Computed properties of Mo6BC3 (Amm2)

Mo6BC3 was built from Nb3B2 (P4/mbm) by replacing 75% of the B by C in an ordered pattern, then replacing Nb by Mo.

Structure relaxed by r2SCAN in our DFT code. Relaxed separately: PBEsol (our DFT code) and the machine-learned potential PET-OMAD-S.

Computing times, on virtual CPUs of a shared Intel Xeon (Granite Rapids) server
Method | k-points | One run
r2SCAN (our DFT code) | 10×5×5 | 1.8 min on 1 CPU
r2SCAN (VASP) | 10×5×5 | not given
PBEsol (our DFT code) | 10×5×5 | 2.5 min on 1 CPU
r2SCAN+SOC (our DFT code) | 10×5×5 | 11 min on 1 CPU
PET-OMAD-S | n/a | under 1 s on 1 CPU
One run is the wall time to compute the 10-atom cell from scratch, at fixed geometry with those k-points, plus any analysis of its bands, orbitals and charges, which differs between methods.

The formation energy's elemental references include diamond-cubic C. The density of states is a broadened average over interpolated bands, and can be 20% or more from the value at the Fermi level itself.

The crystal is orthorhombic (Amm2). Its primitive cell in extended XYZ format, in Å:
10
Lattice="0 0 -2.9793 6.1041 0.0623 0 -0.0623 -6.1041 0" pbc="T T T"
C 3.949 -5.12 0
C 5.158 -2.075 0
C 2.099 -0.928 0
B 0.872 -3.955 0
Mo 6.032 -6.034 0
Mo 3.013 -3.011 0
Mo 5.13 -3.891 -1.49
Mo 3.996 -0.912 -1.49
Mo 2.11 -5.194 -1.49
Mo 0.87 -2.109 -1.49

Formation energy (eV/atom): r2SCAN gives 0.105, PBEsol gives 0.050, PET-OMAD-S gives 0.013
Volume per atom (Å³): r2SCAN gives 11.10, PBEsol gives 10.90, PET-OMAD-S gives 10.89
Bulk modulus (GPa): PET-OMAD-S gives 317
Density of states at E_F (states/eV per atom): r2SCAN gives 0.54, PBEsol gives 0.56

It has no band gap in r2SCAN, and the states at the Fermi level are mainly Mo d.

At 0 K, PET-OMAD-S finds no imaginary vibration in a supercell of 20 atoms. In r2SCAN it is unstable against its elements.